Monoclinic Ca4PBr5 from first principles

The starting structure is a calculated one from the Alexandria database (agm003655741).

We optimised the atoms and lattice with plane-wave PBEsol in our DFT code, keeping the symmetry. For comparison we relaxed it with the hybrid HSE06 (our DFT code), the machine-learned potential PET-OMat-S and r2SCAN (our DFT code).

Computing times, on virtual CPUs of a shared AMD EPYC server
Method | k-points | One run
PBEsol (our DFT code) | 7×4×7 | 78 s on 1 CPU
r2SCAN (our DFT code) | 7×4×7 | 61 s on 1 CPU
MS0 (VASP) | 7×4×7 | not given
DD-RSH-CAM (our DFT code) | 4×2×4 | 85 s on 2 CPUs
HSE06 (our DFT code) | 4×2×4 | 54 s on 2 CPUs
PET-OMat-S | n/a | under 1 s on 1 CPU
One run is the wall time to compute the 10-atom cell from scratch, at fixed geometry with those k-points, plus any analysis of its bands, orbitals and charges, which differs between methods. One run of DD-RSH-CAM (our DFT code) leaves out the run for its permittivity. Semilocal runs correct the energies, forces and stresses of HSE06 (our DFT code) for a coarse k-mesh, and a single run's time leaves them out.

The formation energy's elemental references include the Br2 molecule and orthorhombic P. The HSE06 k-mesh is coarse, which can put its gap about 0.05 eV off.

Property | PBEsol | HSE06 | PET-OMat-S | r2SCAN
Band gap (eV) | 1.93 | 3.00 | n/a | 2.41
Formation energy (eV/atom) | −1.998 | −2.075 | −1.987 | −2.222
Volume per atom (Å³) | 29.69 | 31.26 | 31.60 | 30.72
Mean static permittivity | 7.9 | n/a | n/a | 7.3
Bulk modulus (GPa) | 22 | 21 | 21 | 23
Harmonic-mean electron mass (m_e) | 0.519 | 0.540 | n/a | 0.552
Harmonic-mean hole mass (m_e) | n/a | 0.87 | n/a | 0.90
Long-wavelength refractive index | 2.01 | n/a | n/a | 1.90

In PBEsol the gap is nearly direct; the valence edge is mainly P p; the conduction edge is mainly Ca d. The hybrid DD-RSH-CAM in our DFT code disagrees on the band gap, giving 3.91 eV.

At 0 K, PBEsol finds no imaginary vibration at the zone centre.

The crystal is monoclinic (C2/m). Its primitive cell in POSCAR format:
Ca4PBr5
1.0
0 4.157 0
-2.0513 0 7.9302
9.0145 -2.0785 -0.0258
P Ca Br
1 4 5
Direct
0 0 0
0.1602 0.0992 0.3205
0.8398 0.9008 0.6795
0.4984 0.7652 0.9969
0.5016 0.2348 0.0031
0 0.5 0
0.3304 0.1495 0.6608
0.6696 0.8505 0.3392
0.3325 0.6598 0.6651
0.6675 0.3402 0.3349